Relaxed structures: VB

In VB at 10 GPa, every V atom was replaced by Mn, Nb or W. Each began in the structure of VB, and the atoms and the lattice relaxed at 10 GPa within its symmetry.

VB (I41/amd), at 10 GPa, relaxed in r2SCAN (VASP):
{"group": "I4_1/amd", "origin": 2, "cell": {"a": 2.958, "c": 15.9}, "sites": [["B", "8e", 0, 0.25, 0.2187], ["V", "8e", 0, 0.25, 0.0745]]}

VB (I41/amd), at 10 GPa, relaxed in SG4 (VASP):
{"group": "I4_1/amd", "origin": 2, "cell": {"a": 2.946, "c": 15.833}, "sites": [["B", "8e", 0, 0.25, 0.0314], ["V", "8e", 0, 0.25, 0.1755]]}

MnB (I41/amd), at 10 GPa, spin-polarized, relaxed in r2SCAN (VASP):
{"group": "I4_1/amd", "origin": 2, "cell": {"a": 2.925, "c": 15.148}, "sites": [["B", "8e", 0, 0.25, 0.2156], ["Mn", "8e", 0, 0.25, 0.0726]]}

MnB (I41/amd), at 10 GPa, spin-polarized, relaxed in PBEsol (VASP):
{"group": "I4_1/amd", "origin": 2, "cell": {"a": 2.88, "c": 14.94}, "sites": [["B", "8e", 0, 0.25, 0.2151], ["Mn", "8e", 0, 0.25, 0.0711]]}

NbB (I41/amd), at 10 GPa, relaxed in r2SCAN (VASP):
{"group": "I4_1/amd", "origin": 2, "cell": {"a": 3.189, "c": 17.339}, "sites": [["B", "8e", 0, 0.25, 0.2206], ["Nb", "8e", 0, 0.25, 0.0732]]}

NbB (I41/amd), at 10 GPa, relaxed in PBEsol (VASP):
{"group": "I4_1/amd", "origin": 2, "cell": {"a": 3.172, "c": 17.234}, "sites": [["B", "8e", 0, 0.25, 0.2204], ["Nb", "8e", 0, 0.25, 0.0733]]}

WB (I41/amd), at 10 GPa, relaxed in r2SCAN (VASP):
{"group": "I4_1/amd", "origin": 2, "cell": {"a": 3.105, "c": 16.762}, "sites": [["B", "8e", 0, 0.25, 0.0312], ["W", "8e", 0, 0.25, 0.178]]}

WB (I41/amd), at 10 GPa, relaxed in PBEsol (VASP):
{"group": "I4_1/amd", "origin": 2, "cell": {"a": 3.095, "c": 16.72}, "sites": [["B", "8e", 0, 0.25, 0.0313], ["W", "8e", 0, 0.25, 0.1779]]}

WB (I41/amd), at 10 GPa, relaxed in SG4 (VASP):
{"group": "I4_1/amd", "origin": 2, "cell": {"a": 3.096, "c": 16.718}, "sites": [["B", "8e", 0, 0.25, 0.2186], ["W", "8e", 0, 0.25, 0.0721]]}
